Relaxed structures: Li3Tl12SF14

A second S atom was put on F sites at different distances from the first, in S-doped LiTl4F5. All runs used one cell of 30 atoms, in which the atoms and the lattice relaxed.

Li3Tl12SF14 (P1), spin-polarized, relaxed in PBEsol:
30
Lattice="4.5572 -4.5563 6.4876 -4.5578 -4.5569 6.4874 -4.5578 -4.5572 -6.4879" pbc="T T T"
F -6.016 -6.111 -2.054
F -3.012 -5.995 -2.053
F -1.575 -7.664 -0.087
F -1.458 -1.554 -0.086
Tl -5.202 -7.163 0.032
Tl -1.96 -5.181 0.032
Tl -6.48 -9.752 2.172
S -0.014 -9.106 2.174
Tl -2.664 -8.464 2.175
Tl 0.629 -6.456 2.174
F -3.083 -6.027 2.174
Tl -0.657 -2.643 2.174
Tl -3.942 -11.054 4.315
Tl -5.202 -7.162 4.315
Tl -1.961 -5.18 4.316
Tl 1.931 -3.921 4.316
F -1.575 -7.663 4.434
F 1.43 -7.547 4.435
Li -0.013 -9.108 4.6
F -3.129 -12.104 6.401
F -3.011 -5.994 6.402
Tl -2.626 -8.478 6.519
Tl 0.616 -6.497 6.521
F -0.015 -9.107 6.556
F -1.49 -10.597 8.661
Li -0.015 -9.108 8.661
F -1.504 -7.633 8.661
F 1.461 -7.619 8.662
F -0.015 -9.108 10.767
Li -0.016 -9.107 12.724

Li3Tl12S2F13 (P1), close pair, relaxed in PBEsol:
30
Lattice="4.6513 -5.1964 6.0072 -5.1356 -5.2461 6.3082 -4.6983 -4.8631 -5.7343" pbc="T T T"
F -3.263 -3.484 -1.943
F -3.573 -6.613 -1.723
F -6.473 -6.679 -1.525
Li -5.116 -5.354 -1.432
F -1.134 -7.959 -0.448
Tl -2.258 -5.683 0.203
F -8.116 -8.376 0.363
F -4.85 -5.266 0.459
Tl -5.619 -7.816 0.565
S -0.505 -10.162 1.925
Tl 0.605 -7.267 2.185
F -3.064 -6.927 2.226
Tl -0.911 -3.1 2.277
F -3.373 -3.812 2.422
Tl -7.453 -10.868 2.581
Tl -3.153 -9.32 2.735
Tl 1.971 -4.306 3.958
Tl -4.381 -12.2 4.247
F -4.805 -5.382 4.236
Tl -2.371 -5.82 4.336
Tl -5.723 -7.785 4.516
F -1.606 -8.927 4.667
Li -5.002 -14.529 6.075
Tl 0.145 -7.852 6.191
F -3.472 -7.192 6.17
S 2.834 -6.277 6.386
Tl -3.093 -9.615 6.511
F -1.668 -8.723 8.345
F -1.97 -11.739 8.44
Li -0.376 -10.221 8.381

Li3Tl12S2F13 (P1), close pair, relaxed in r2SCAN:
30
Lattice="4.7872 -5.3106 5.9321 -5.1845 -5.3224 6.1848 -4.7954 -5.0015 -5.721" pbc="T T T"
F -3.535 -3.956 -1.958
F -3.651 -6.857 -1.737
Li -5.088 -5.329 -1.554
F -1.125 -8.122 -0.518
Tl -2.327 -5.807 0.13
Tl -5.681 -7.888 0.441
F -4.918 -5.333 0.376
S -0.459 -10.443 1.761
Tl 0.747 -7.526 2.212
F -3.31 -6.948 2.207
Tl -0.903 -3.137 2.316
Tl -7.598 -11.176 2.445
F -3.403 -3.929 2.422
Tl -3.087 -9.445 2.599
Tl 2.125 -4.409 3.89
Tl -4.355 -12.45 4.051
F -4.899 -5.459 4.209
F -1.778 -11.978 4.334
Tl -2.438 -5.913 4.278
Tl -5.667 -7.876 4.439
F -1.576 -9.048 4.54
Li -5.025 -14.724 5.895
F -3.558 -7.443 6.024
Tl 0.168 -8.06 6.103
F -3.482 -13.787 6.174
S 2.929 -6.479 6.324
Tl -3.004 -9.902 6.365
F -1.529 -8.942 8.15
Li -0.222 -10.474 8.244
F -1.915 -11.955 8.27

Li3Tl12S2F13 (P1), far pair, relaxed in PBEsol:
30
Lattice="5.225 -4.6886 6.0015 -5.6707 -5.0258 6.071 -5.5894 -4.6934 -5.7435" pbc="T T T"
Tl -3.731 -5.248 -3.593
F -3.193 -3.238 -2.341
F -4.234 -6.572 -1.317
F -7.351 -6.676 -1.172
Li -5.812 -5.678 -1.055
F -1.564 -7.725 -0.019
Tl -2.521 -5.427 -0.009
Tl -6.798 -8.285 0.555
F -9.288 -8.474 0.747
Tl -3.44 -8.828 1.67
F -3.789 -6.28 1.879
Tl -1.144 -2.592 1.928
Li -5.391 -5.324 2.048
Tl 0.446 -6.605 2.205
F -6.902 -6.425 2.162
S -0.744 -9.147 2.826
Tl 2.737 -4.069 3.782
F -5.288 -4.748 3.868
F -3.345 -8.244 4.097
Tl -6.399 -7.885 4.178
Tl -2.953 -5.856 4.263
Tl -4.973 -11.65 4.392
F 3.55 -5.88 5.661
Tl 0.403 -6.959 5.819
F -4.588 -6.502 6.086
F -0.466 -9.219 6.359
Tl -3.154 -9.064 6.375
F 1.642 -7.344 7.89
S -1.746 -6.738 8.066
Li -0.587 -9.729 11.736

Li3Tl12S2F13 (P1), far pair, relaxed in r2SCAN:
30
Lattice="5.3377 -4.8193 5.9742 -5.605 -5.0676 5.9564 -5.6171 -4.8376 -5.8088" pbc="T T T"
F -3.066 -3.504 -2.347
F -4.279 -6.728 -1.372
F -7.353 -6.659 -1.308
Li -5.787 -5.69 -1.227
F -1.701 -8.043 -0.068
Tl -2.598 -5.66 0.016
Tl -6.568 -8.277 0.329
F -9.009 -8.652 0.59
Tl -3.359 -9.07 1.8
F -4.015 -6.54 1.837
Tl -1.103 -2.656 1.933
F -7.035 -6.521 2.026
Li -5.513 -5.425 1.954
Tl -9.248 -10.512 2.197
Tl 0.833 -6.852 2.165
S -0.509 -9.422 2.59
Tl 2.686 -4.127 3.796
F -2.836 -8.142 4.027
Tl -6.291 -7.936 4.017
Tl -2.932 -5.727 4.065
Tl -4.919 -12.02 4.245
F 3.584 -6.142 5.639
Li 5.028 -4.903 5.65
Tl 0.644 -7.177 5.756
F -4.509 -6.478 5.838
F -0.331 -9.458 6.229
Tl -3.019 -9.2 6.165
F 1.78 -7.696 7.871
S -1.617 -6.913 7.925
F -0.115 -9.61 9.729

LiTl4F5 (P1), relaxed in PBEsol:
30
Lattice="4.7599 -4.7594 5.8666 -4.7602 -4.7603 5.8662 -4.7607 -4.7599 -5.8663" pbc="T T T"
F -3.416 -6.349 -1.945
F -3.181 -3.395 -1.945
Li -0.014 -9.51 0.011
F -7.942 -8.156 0.01
F -1.374 -7.918 0.011
Tl -5.354 -7.356 0.01
Tl -2.172 -5.333 0.01
Tl -6.932 -10.094 1.966
F -0.016 -9.514 1.966
Tl -2.618 -8.934 1.967
Tl 0.565 -6.909 1.966
F -3.416 -6.349 1.966
F -3.181 -3.395 1.966
Tl -0.594 -2.596 1.966
Tl -4.196 -11.669 3.921
F -1.614 -10.875 3.922
Li -0.012 -9.511 3.922
F -1.374 -7.918 3.922
Tl -5.353 -7.356 3.921
Tl -2.172 -5.333 3.921
Tl 2.143 -4.175 3.922
F -0.016 -9.514 5.877
Tl -2.618 -8.935 5.877
Tl 0.565 -6.91 5.877
F -3.415 -6.35 5.877
F 3.147 -6.114 5.877
F -1.613 -10.875 7.833
Li -0.013 -9.511 7.833
F -1.375 -7.918 7.833
F -0.016 -9.514 9.788

LiTl4F5 (P1), relaxed in r2SCAN:
30
Lattice="4.8356 -4.8355 5.8415 -4.835 -4.8345 5.8418 -4.8347 -4.8349 -5.8417" pbc="T T T"
F -3.513 -6.443 -1.937
F -3.238 -3.493 -1.936
Li -0.014 -9.667 0.01
F -8.071 -8.327 0.011
F -1.35 -8.05 0.01
Tl -5.435 -7.436 0.011
Tl -2.243 -5.414 0.01
Tl -7.077 -10.249 1.958
F -0.014 -9.664 1.958
Tl -2.621 -9.078 1.957
Tl 0.573 -7.056 1.957
F -3.513 -6.442 1.958
F -3.238 -3.492 1.957
Tl -0.601 -2.601 1.958
Tl -4.263 -11.891 3.906
F -1.628 -11 3.905
Li -0.015 -9.663 3.905
F -1.351 -8.05 3.905
Tl -5.434 -7.436 3.904
Tl -2.242 -5.414 3.905
Tl 2.213 -4.243 3.905
F -0.015 -9.664 5.852
Tl -2.622 -9.078 5.852
Tl 0.572 -7.055 5.852
F -3.515 -6.44 5.852
F 3.208 -6.165 5.852
F -1.628 -11 7.799
Li -0.015 -9.661 7.799
F -1.35 -8.052 7.799
F -0.014 -9.664 9.746
